Crystal record: YAlB (Cmcm)

YAlB was modelled from YAlC (Cmcm) by replacing C by B.

We optimised the atoms and lattice with plane-wave r2SCAN in our DFT code, keeping the symmetry. For comparison we relaxed it with the hybrid HSE06 (our DFT code).

Computing times, on virtual CPUs of a shared AMD EPYC server
Method | k-points | One run
r2SCAN (our DFT code) | 11×11×7 | 50 s on 1 CPU
OFR2 (VASP) | 11×11×7 | not given
r2SCAN+D3(BJ) (our DFT code) | 11×11×7 | 27 s on 1 CPU
HSE06 (our DFT code) | 9×9×6 | 46 s on 4 CPUs
One run is the wall time to compute the 6-atom cell from scratch, at fixed geometry with those k-points, plus any analysis of its bands, orbitals and charges, which differs between methods.

The plasma energy is the unscreened one, from the bands' slopes on the Fermi surface, which was sampled on a fine grid of its own, and not on the k-mesh. It is not the plasmon's energy, which is shifted by transitions between bands. Among metals that have been measured, Drude fits to optical data mostly come within 10% of such values for simple and noble metals. They are up to about 40% lower for transition metals and their compounds, and lower still for strongly correlated ones. The mean over directions is a root mean square. The resistivity is only the part that phonons cause in a perfect, ordered crystal, by the Boltzmann equation with harmonic phonons and no thermal expansion. In tests, half of 74 compounds measured 1.1 to 2 times r2SCAN's value, or 1.2 to 2.1 times PBEsol's, in part from their defects. A quarter measured more, carbides often several times as much, and a few about a third less than was computed. The mean over directions is the inverse of the mean conductivity, and is near a polycrystal's value. HSE06 tends to make a metal's bands too wide and its moments too large, so a GGA is often nearer to measurement.

Formation energy (eV/atom): r2SCAN gives −0.312, HSE06 gives −0.281
Volume per atom (Å³): r2SCAN gives 17.69, HSE06 gives 17.51
Resistivity from phonons at 300 K (mean over directions), in μΩ cm: r2SCAN gives 24.7
Drude plasma energy (mean over directions), in eV: r2SCAN gives 4.49

It has no band gap in r2SCAN, and the states at the Fermi level are mainly Y d and B p. It has none in HSE06 either.

At 0 K, r2SCAN finds no imaginary vibration in a supercell of 192 atoms.

The crystal is orthorhombic (Cmcm). Its primitive cell in extended XYZ format, in Å:
6
Lattice="1.8873 -5.509 0 1.8873 5.509 0 0 0 5.1056" pbc="T T T"
B 1.887 3.656 3.829
B 1.887 -3.656 1.276
Al 1.887 -0.848 3.829
Al 1.887 0.848 1.276
Y 1.887 -3.813 3.829
Y 1.887 3.813 1.276